Relaxed structures: InGaAl2O6

In InGaAl2O6, one In atom in 4 was replaced by Zn, Sn or Pb. All runs used one cell of 40 atoms, in which the atoms and the lattice relaxed.

Zn substituting for In in InGaAl2O6 (R3), 1 in 4, spin-polarized, relaxed in PBEsol (VASP):
{"group": "R3", "cell": {"a": 10.024, "c": 13.39}, "sites": [["Al", "3a", 0, 0, 0.1471], ["Al", "3a", 0, 0, 0.3548], ["Al", "9b", 0.0021, 0.5017, 0.1485], ["Al", "9b", 0.0058, 0.5029, 0.3543], ["Ga", "3a", 0, 0, 0.8456], ["Ga", "9b", 0.1675, 0.3368, 0.1863], ["In", "9b", 0.0016, 0.5007, 0.6377], ["O", "9b", 0.0005, 0.8282, 0.0866], ["O", "9b", 0.0013, 0.8381, 0.7537], ["O", "9b", 0.002, 0.3379, 0.7541], ["O", "9b", 0.0163, 0.6491, 0.2491], ["O", "9b", 0.0167, 0.1493, 0.249], ["O", "9b", 0.0186, 0.1941, 0.5844], ["O", "9b", 0.1693, 0.1631, 0.4197], ["O", "9b", 0.1827, 0.4803, 0.5818], ["Zn", "3a", 0, 0, 0.6368]]}

Sn substituting for In in InGaAl2O6 (R3), 1 in 4, relaxed in PBEsol (VASP):
{"group": "R3", "cell": {"a": 10.106, "c": 13.44}, "sites": [["Al", "3a", 0, 0, 0.1488], ["Al", "3a", 0, 0, 0.3555], ["Al", "9b", 0.1665, 0.3338, 0.4813], ["Al", "9b", 0.1676, 0.3357, 0.6887], ["Ga", "3a", 0, 0, 0.8523], ["Ga", "9b", 0.0015, 0.5015, 0.8508], ["In", "9b", 0.1667, 0.3338, 0.9694], ["O", "9b", 0.0025, 0.3296, 0.087], ["O", "9b", 0.0025, 0.8305, 0.0872], ["O", "9b", 0.0044, 0.8395, 0.7535], ["O", "9b", 0.0165, 0.6479, 0.2492], ["O", "9b", 0.0168, 0.148, 0.2495], ["O", "9b", 0.0175, 0.2054, 0.5832], ["O", "9b", 0.1689, 0.1637, 0.4207], ["O", "9b", 0.1839, 0.4825, 0.5825], ["Sn", "3a", 0, 0, 0.6345]]}

Pb substituting for In in InGaAl2O6 (R3), 1 in 4, spin-polarized, relaxed in PBEsol (VASP):
{"group": "R3", "cell": {"a": 10.13, "c": 13.442}, "sites": [["Al", "3a", 0, 0, 0.1492], ["Al", "3a", 0, 0, 0.3556], ["Al", "9b", 0.1672, 0.336, 0.4814], ["Al", "9b", 0.1676, 0.8316, 0.6891], ["Ga", "3a", 0, 0, 0.8482], ["Ga", "9b", 0.0041, 0.503, 0.8504], ["In", "9b", 0.0012, 0.4998, 0.6359], ["O", "9b", 0.002, 0.328, 0.0866], ["O", "9b", 0.0034, 0.8312, 0.0878], ["O", "9b", 0.0057, 0.8372, 0.7556], ["O", "9b", 0.0149, 0.1467, 0.25], ["O", "9b", 0.0176, 0.6488, 0.2505], ["O", "9b", 0.0181, 0.2166, 0.5822], ["O", "9b", 0.168, 0.1629, 0.4222], ["O", "9b", 0.1811, 0.0343, 0.9162], ["Pb", "3a", 0, 0, 0.6234]]}
